Relaxed structures: TiSe

Films of TiSe with (110) faces were cut to different thicknesses. Each has the bulk's composition, and bare surfaces. The in-plane lattice was held at the bulk's, and all atoms relaxed.

The (110) surface of TiSe (Pnma), 4.5 Å film, relaxed in r2SCAN:
12
Lattice="7.3347 0 0 0 6.2381 0 0 0 17.3057" pbc="T T F"
Se 4.803 3.423 6.385
Ti 2.506 4.456 7.415
Se 0.292 5.876 7.465
Se 3.736 0.44 7.624
Ti 5.946 1.542 7.725
Ti 5.305 4.678 8.45
Ti 1.64 1.559 8.856
Ti 1 4.661 9.581
Se 3.21 3.559 9.681
Se 6.654 2.757 9.841
Ti 4.44 1.337 9.891
Se 2.142 0.304 10.921

The (110) surface of TiSe (Pnma), 4.5 Å film, relaxed in PBEsol:
12
Lattice="7.2487 0 0 0 6.1742 0 0 0 17.3057" pbc="T T F"
Se 4.726 3.349 6.391
Ti 2.544 4.439 7.383
Se 0.306 5.798 7.424
Se 3.728 0.458 7.665
Ti 5.937 1.543 7.745
Ti 5.251 4.619 8.439
Ti 1.613 1.532 8.866
Se 3.137 3.545 9.641
Ti 0.927 4.63 9.56
Ti 4.32 1.352 9.923
Se 6.558 2.711 9.882
Se 2.139 0.262 10.915

The (110) surface of TiSe (Pnma), 6.0 Å film, relaxed in r2SCAN:
16
Lattice="7.3347 0 0 0 6.2381 0 0 0 18.8102" pbc="T T F"
Se 4.397 3.612 6.296
Ti 5.783 1.876 7.41
Ti 2.435 4.869 7.446
Se 0.108 5.908 7.428
Se 3.889 0.497 7.995
Ti 5.121 4.43 8.679
Ti 1.605 1.144 8.969
Se 6.968 2.781 9.338
Se 2.834 3.457 9.473
Ti 0.862 5.094 9.842
Ti 4.681 1.809 10.131
Se 5.913 5.741 10.815
Se 2.359 0.33 11.382
Ti 0.032 1.369 11.364
Ti 4.018 4.362 11.4
Se 5.405 2.626 12.515

The (110) surface of TiSe (Pnma), 6.0 Å film, relaxed in PBEsol:
16
Lattice="7.2487 0 0 0 6.1742 0 0 0 18.8102" pbc="T T F"
Se 4.363 3.558 6.332
Ti 5.772 1.845 7.425
Ti 2.409 4.814 7.429
Se 0.075 5.804 7.494
Se 3.851 0.506 7.983
Ti 5.093 4.412 8.678
Ti 1.59 1.149 8.942
Se 6.87 2.743 9.386
Se 2.817 3.431 9.424
Ti 0.848 5.026 9.868
Ti 4.594 1.763 10.132
Se 5.835 5.668 10.828
Se 2.363 0.37 11.316
Ti 0.029 1.361 11.381
Ti 3.915 4.329 11.386
Se 5.324 2.616 12.478

The (110) surface of TiSe (Pnma), 7.5 Å film, relaxed in r2SCAN:
20
Lattice="7.3347 0 0 0 6.2381 0 0 0 20.3147" pbc="T T F"
Se 4.474 3.582 6.194
Ti 2.524 4.871 7.327
Ti 5.868 1.906 7.391
Se 0.117 5.75 7.477
Se 3.979 0.474 7.969
Ti 5.206 4.26 8.574
Ti 1.631 1.054 8.786
Se 2.799 3.435 9.267
Se 6.934 2.589 9.523
Ti 0.795 4.972 10.067
Ti 4.528 1.853 10.248
Se 5.724 5.708 10.792
Se 2.524 0.316 11.048
Ti 3.692 4.173 11.529
Ti 0.117 1.141 11.741
Se 1.344 3.593 12.345
Se 5.206 2.631 12.838
Ti 6.79 5.025 12.924
Ti 2.799 1.752 12.987
Se 0.849 0.463 14.12

The (110) surface of TiSe (Pnma), 7.5 Å film, relaxed in PBEsol:
20
Lattice="7.2487 0 0 0 6.1742 0 0 0 20.3147" pbc="T T F"
Se 4.402 3.481 6.298
Ti 5.845 1.825 7.449
Ti 2.477 4.788 7.353
Se 0.078 5.682 7.546
Se 3.908 0.471 8.003
Ti 5.129 4.264 8.626
Ti 1.582 1.112 8.797
Se 2.777 3.41 9.307
Se 6.839 2.604 9.544
Ti 0.777 4.916 10.052
Ti 4.484 1.829 10.262
Se 5.67 5.691 10.771
Se 2.484 0.323 11.007
Ti 3.679 4.199 11.517
Ti 0.132 1.177 11.689
Se 1.353 3.558 12.312
Se 5.183 2.595 12.769
Ti 6.664 4.912 12.866
Ti 2.784 1.701 12.962
Se 0.859 0.394 14.016

The (110) surface of TiSe (Pnma), 9.0 Å film, relaxed in r2SCAN:
24
Lattice="7.3347 0 0 0 6.2381 0 0 0 21.8193" pbc="T T F"
Se 4.912 3.598 6.33
Ti 2.591 4.42 7.343
Ti 6.016 1.586 7.435
Se 0.439 5.903 7.516
Se 3.813 0.5 7.61
Ti 5.493 4.971 8.488
Ti 1.779 1.834 8.646
Se 6.796 2.657 9.486
Se 3.398 3.644 9.51
Ti 1.064 4.579 9.742
Ti 4.633 1.301 9.905
Se 2.134 0.534 10.872
Se 6.045 5.704 10.947
Ti 3.546 4.937 11.914
Ti 7.116 1.659 12.077
Se 4.781 2.594 12.309
Se 1.383 3.581 12.333
Ti 6.4 4.404 13.173
Ti 2.686 1.267 13.331
Se 4.366 5.738 14.209
Se 0.406 0.335 14.303
Ti 2.163 4.652 14.384
Ti 5.588 1.818 14.477
Se 3.267 2.64 15.49

The (110) surface of TiSe (Pnma), 9.0 Å film, relaxed in PBEsol:
24
Lattice="7.2487 0 0 0 6.1742 0 0 0 21.8193" pbc="T T F"
Se 4.646 3.505 6.396
Ti 5.806 1.478 7.431
Ti 2.459 4.324 7.416
Se 3.583 0.489 7.696
Se 0.303 5.742 7.698
Ti 5.245 4.898 8.566
Ti 1.567 1.775 8.817
Se 6.525 2.654 9.409
Se 3.217 3.561 9.576
Ti 4.432 1.243 10.003
Ti 0.891 4.47 10.037
Se 2.098 0.477 10.904
Se 5.986 5.697 10.915
Ti 7.192 1.705 11.783
Ti 3.651 4.931 11.817
Se 4.866 2.613 12.244
Se 1.559 3.52 12.411
Ti 6.517 4.399 13.002
Ti 2.839 1.276 13.253
Se 0.531 0.432 14.121
Se 4.5 5.685 14.123
Ti 5.624 1.85 14.404
Ti 2.277 4.696 14.388
Se 3.438 2.67 15.423
